Relaxed structures: Ba2Pd6GaAs

One point defect at a time was put into Ba2Pd6GaAs: Pd vacancy; Ga interstitial. The perfect cell has 30 atoms. Its lattice was held, and the atoms relaxed.

A neutral Pd vacancy in Ba2Pd6GaAs (R-3m), 30-atom cell, relaxed in r2SCAN:
29
Lattice="-6.6663 0 0 -3.3332 -5.7732 0 0 0 17.0837" pbc="T T T"
Ga -6.652 -0.008 0.007
Ba -6.631 -3.869 0.848
Pd -3.328 -4.203 1.955
Pd -5.289 -0.795 1.97
Pd -1.357 -0.79 1.955
As -3.328 -1.928 2.884
Pd -7.996 -3.081 3.672
Pd -6.631 -5.44 3.82
Pd -5.271 -3.084 3.82
Ba -6.642 -0.014 4.832
Ga -6.763 -3.793 5.712
Ba -3.392 -1.89 6.599
Pd -8.137 -4.567 7.583
Pd -6.779 -2.216 7.583
As -3.386 -5.743 8.588
Pd -4.721 -1.123 9.435
Pd -3.313 -3.488 9.467
Pd -1.969 -1.16 9.467
Ba -6.556 -3.912 10.33
Ga -3.345 -1.918 11.401
Ba -6.638 -0.016 12.246
Pd -4.688 -2.718 13.339
Pd -1.96 -2.717 13.332
Pd -3.323 -0.354 13.339
As -6.658 -3.853 14.21
Pd -8.619 -4.992 15.146
Pd -4.686 -4.992 15.139
Pd -6.652 -1.586 15.146
Ba -3.31 -1.938 16.228

A neutral Pd vacancy in Ba2Pd6GaAs (R-3m), 30-atom cell, relaxed in PBEsol:
29
Lattice="-6.6144 0 0 -3.3072 -5.7283 0 0 0 16.88" pbc="T T T"
Ga -6.597 -0.01 0.008
Ba -6.576 -3.841 0.83
Pd -3.294 -4.178 1.953
Pd -5.239 -0.794 1.969
Pd -1.336 -0.786 1.953
As -3.289 -1.92 2.85
Pd -7.919 -3.065 3.62
Pd -6.57 -5.403 3.758
Pd -5.22 -3.065 3.758
Ba -6.574 -0.023 4.786
Ga -6.682 -3.78 5.657
Ba -3.351 -1.884 6.501
Pd -8.061 -4.541 7.518
Pd -6.712 -2.205 7.518
As -3.382 -5.685 8.467
Pd -3.305 -3.453 9.331
Pd -4.699 -1.106 9.293
Pd -1.969 -1.14 9.331
Ba -6.524 -3.871 10.233
Ga -3.337 -1.892 11.26
Ba -6.599 -0.009 12.086
Pd -4.656 -2.691 13.202
Pd -1.954 -2.691 13.187
Pd -3.304 -0.351 13.202
As -6.613 -3.82 14.035
Pd -4.655 -4.95 14.941
Pd -8.559 -4.95 14.944
Pd -6.608 -1.569 14.944
Ba -3.284 -1.923 16.05

A neutral Ga interstitial in Ba2Pd6GaAs (R-3m), 30-atom cell, relaxed in r2SCAN:
31
Lattice="-6.6663 0 0 -3.3332 -5.7732 0 0 0 17.0837" pbc="T T T"
Ba -6.617 -3.787 0.796
Pd -3.19 -4.165 1.948
Pd -5.172 -0.725 1.863
Pd -1.198 -0.728 1.972
As -3.197 -1.86 2.626
Pd -6.481 -5.392 3.738
Pd -7.848 -3.038 3.663
Pd -5.127 -3.026 3.678
Ba -6.357 -0.04 4.843
Ga -6.46 -3.747 5.697
Ba -2.918 -2.072 5.944
Pd -5.562 -4.883 7.711
Pd -8.174 -4.161 7.686
Pd -6.096 -2.177 7.651
Ga -4.081 -0.735 8.428
As -3.368 -5.604 8.581
Pd -3.762 -3.22 9.141
Pd -1.779 -1.355 9.35
Pd -5.54 -1.336 10.36
Ba -7.001 -3.995 10.696
Ga -3.263 -1.929 11.272
Ba -3.72 -5.503 12.373
Pd -4.958 -2.5 13.08
Pd -3.519 -0.239 13.239
Pd -2.118 -2.592 13.349
As -6.761 -3.733 14.206
Pd -8.744 -4.868 15.073
Pd -6.777 -1.461 15.112
Pd -4.828 -4.854 15.189
Ba -3.419 -1.826 16.133
Ga -3.318 -5.681 17.063

A neutral Ga interstitial in Ba2Pd6GaAs (R-3m), 30-atom cell, relaxed in PBEsol:
31
Lattice="-6.6144 0 0 -3.3072 -5.7283 0 0 0 16.88" pbc="T T T"
Ba -6.574 -3.75 0.78
Pd -3.188 -4.134 1.947
Pd -5.141 -0.706 1.859
Pd -1.196 -0.729 1.963
As -3.186 -1.845 2.593
Pd -7.814 -3.019 3.615
Pd -5.115 -2.989 3.62
Pd -6.447 -5.352 3.68
Ba -6.333 -0.044 4.793
Ga -6.43 -3.726 5.634
Ba -2.921 -2.073 5.869
Pd -5.506 -4.857 7.632
Pd -8.101 -4.095 7.637
Pd -6.029 -2.167 7.577
Ga -4.02 -0.725 8.346
As -3.317 -5.573 8.469
Pd -3.744 -3.209 9.027
Pd -1.716 -1.409 9.196
Pd -5.503 -1.343 10.257
Ba -6.928 -3.977 10.588
Ga -3.21 -1.907 11.125
Ba -3.677 -5.449 12.204
Pd -4.905 -2.486 12.931
Pd -3.483 -0.229 13.086
Pd -2.099 -2.558 13.208
As -6.709 -3.692 14.032
Pd -8.674 -4.821 14.873
Pd -6.721 -1.436 14.906
Pd -4.784 -4.8 14.968
Ba -3.401 -1.797 15.943
Ga -3.304 -5.626 16.853
